Relaxed structures: BaMgTe2O7

In BaMgTe2O7, every Te atom was replaced by S or Se. Each began in the structure of BaMgTe2O7, and the atoms and the lattice relaxed within its symmetry.

BaMgTe2O7 (Ama2), relaxed in PBE (Quantum ESPRESSO):
{"group": "Ama2", "cell": {"a": 5.644, "b": 15.539, "c": 7.402}, "sites": [["Ba", "4b", 0.25, 0.2096, 0.8714], ["Mg", "4b", 0.25, 0.1163, 0.3574], ["O", "4a", 0, 0, 0.9938], ["O", "4b", 0.25, 0.3628, 0.3693], ["O", "4b", 0.25, 0.4853, 0.8385], ["O", "8c", 0.0048, 0.344, 0.6812], ["O", "8c", 0.0082, 0.1444, 0.5606], ["Te", "4b", 0.25, 0.4218, 0.6104], ["Te", "4b", 0.25, 0.4256, 0.1263]]}

BaMgS2O7 (Ama2), unstable to distortion according to a learned potential, relaxed in PBE (Quantum ESPRESSO):
{"group": "Ama2", "cell": {"a": 5.297, "b": 13.808, "c": 8.044}, "sites": [["Ba", "4b", 0.25, 0.3377, 0.6071], ["Mg", "4b", 0.25, 0.3595, 0.1398], ["O", "4a", 0, 0, 0.9781], ["O", "4b", 0.25, 0.0074, 0.6821], ["O", "4b", 0.25, 0.1896, 0.2027], ["O", "8c", 0.0174, 0.1613, 0.4582], ["O", "8c", 0.0353, 0.1454, 0.8163], ["S", "4b", 0.25, 0.0716, 0.8281], ["S", "4b", 0.25, 0.1246, 0.3624]]}

BaMgSe2O7 (Ama2), unstable to distortion according to a learned potential, relaxed in PBE (Quantum ESPRESSO):
{"group": "Ama2", "cell": {"a": 5.389, "b": 15.174, "c": 7.35}, "sites": [["Ba", "4b", 0.25, 0.2062, 0.8752], ["Mg", "4b", 0.25, 0.1095, 0.3561], ["O", "4a", 0, 0, 0.9922], ["O", "4b", 0.25, 0.3616, 0.3634], ["O", "4b", 0.25, 0.4817, 0.8219], ["O", "8c", 0.0001, 0.3565, 0.0642], ["O", "8c", 0.0146, 0.3494, 0.6736], ["Se", "4b", 0.25, 0.4139, 0.1452], ["Se", "4b", 0.25, 0.4253, 0.6212]]}

BaMgSe2O7 (Ama2), held on the lattice of BaMgTe2O7, relaxed in r2SCAN (VASP):
{"group": "Ama2", "cell": {"a": 5.573, "b": 15.259, "c": 7.309}, "sites": [["Ba", "4b", 0.25, 0.2039, 0.8759], ["Mg", "4b", 0.25, 0.1104, 0.3555], ["O", "4a", 0, 0, 0.9917], ["O", "4b", 0.25, 0.3625, 0.3634], ["O", "4b", 0.25, 0.4843, 0.8192], ["O", "8c", 0.0066, 0.3573, 0.0637], ["O", "8c", 0.0209, 0.3521, 0.6753], ["Se", "4b", 0.25, 0.4136, 0.1453], ["Se", "4b", 0.25, 0.4265, 0.6217]]}

BaMgSe2O7 (Ama2), held on the lattice of BaMgTe2O7, relaxed in PBE (Quantum ESPRESSO):
{"group": "Ama2", "cell": {"a": 5.644, "b": 15.539, "c": 7.402}, "sites": [["Ba", "4b", 0.25, 0.2032, 0.8759], ["Mg", "4b", 0.25, 0.1094, 0.355], ["O", "4a", 0, 0, 0.9928], ["O", "4b", 0.25, 0.3603, 0.3602], ["O", "4b", 0.25, 0.4836, 0.8218], ["O", "8c", 0.0058, 0.3549, 0.0623], ["O", "8c", 0.0214, 0.3526, 0.6756], ["Se", "4b", 0.25, 0.4098, 0.144], ["Se", "4b", 0.25, 0.4266, 0.6252]]}
